Relaxed structures: Ni3In2S2

In Ni3In2S2, one In atom in 8 (6-fold site) was replaced by Al, Ga or Cd. All runs used one cell of 28 atoms, in which the atoms and the lattice relaxed.

Al substituting for In (6-fold site) in Ni3In2S2 (R-3m), 1 in 8, relaxed in PBE:
{"group": "R-3m", "cell": {"a": 10.851, "c": 13.466}, "sites": [["Al", "3a", 0, 0, 0], ["In", "3b", 0, 0, 0.5], ["In", "9d", 0, 0.5, 0.5], ["In", "9e", 0, 0.5, 0], ["Ni", "18g", 0, 0.2503, 0.5], ["Ni", "18h", 0.0812, 0.1623, 0.1577], ["S", "6c", 0, 0, 0.2726], ["S", "18h", 0.0018, 0.5009, 0.2793]]}

Al substituting for In (6-fold site) in Ni3In2S2 (R-3m), 1 in 8, relaxed in r2SCAN:
{"group": "R-3m", "cell": {"a": 10.734, "c": 13.332}, "sites": [["Al", "3a", 0, 0, 0], ["In", "3b", 0, 0, 0.5], ["In", "9d", 0, 0.5, 0.5], ["In", "9e", 0, 0.5, 0], ["Ni", "18g", 0, 0.2502, 0.5], ["Ni", "18h", 0.0813, 0.1625, 0.1583], ["S", "6c", 0, 0, 0.2734], ["S", "18h", 0.0017, 0.5008, 0.2794]]}

Ga substituting for In (6-fold site) in Ni3In2S2 (R-3m), 1 in 8, relaxed in PBE:
{"group": "R-3m", "cell": {"a": 10.876, "c": 13.459}, "sites": [["Ga", "3a", 0, 0, 0], ["In", "3b", 0, 0, 0.5], ["In", "9d", 0, 0.5, 0.5], ["In", "9e", 0, 0.5, 0], ["Ni", "18g", 0, 0.2497, 0.5], ["Ni", "18h", 0.082, 0.1639, 0.1595], ["S", "6c", 0, 0, 0.2729], ["S", "18h", 0.0026, 0.5013, 0.2788]]}

Ga substituting for In (6-fold site) in Ni3In2S2 (R-3m), 1 in 8, relaxed in r2SCAN:
{"group": "R-3m", "cell": {"a": 10.76, "c": 13.305}, "sites": [["Ga", "3a", 0, 0, 0], ["In", "3b", 0, 0, 0.5], ["In", "9d", 0, 0.5, 0.5], ["In", "9e", 0, 0.5, 0], ["Ni", "18g", 0, 0.2495, 0.5], ["Ni", "18h", 0.0819, 0.1639, 0.1592], ["S", "6c", 0, 0, 0.2731], ["S", "18h", 0.0029, 0.5014, 0.2792]]}

Cd substituting for In (6-fold site) in Ni3In2S2 (R-3m), 1 in 8, relaxed in PBE:
{"group": "R-3m", "cell": {"a": 10.838, "c": 13.725}, "sites": [["Cd", "3a", 0, 0, 0], ["In", "3b", 0, 0, 0.5], ["In", "9d", 0, 0.5, 0.5], ["In", "9e", 0, 0.5, 0], ["Ni", "18g", 0, 0.2503, 0.5], ["Ni", "18h", 0.0837, 0.1674, 0.1699], ["S", "6c", 0, 0, 0.2776], ["S", "18h", 0.0029, 0.5014, 0.7247]]}

Cd substituting for In (6-fold site) in Ni3In2S2 (R-3m), 1 in 8, relaxed in r2SCAN:
{"group": "R-3m", "cell": {"a": 10.716, "c": 13.58}, "sites": [["Cd", "3a", 0, 0, 0], ["In", "3b", 0, 0, 0.5], ["In", "9d", 0, 0.5, 0.5], ["In", "9e", 0, 0.5, 0], ["Ni", "18g", 0, 0.2504, 0.5], ["Ni", "18h", 0.0837, 0.1674, 0.1703], ["S", "6c", 0, 0, 0.2784], ["S", "18h", 0.0032, 0.5016, 0.7243]]}
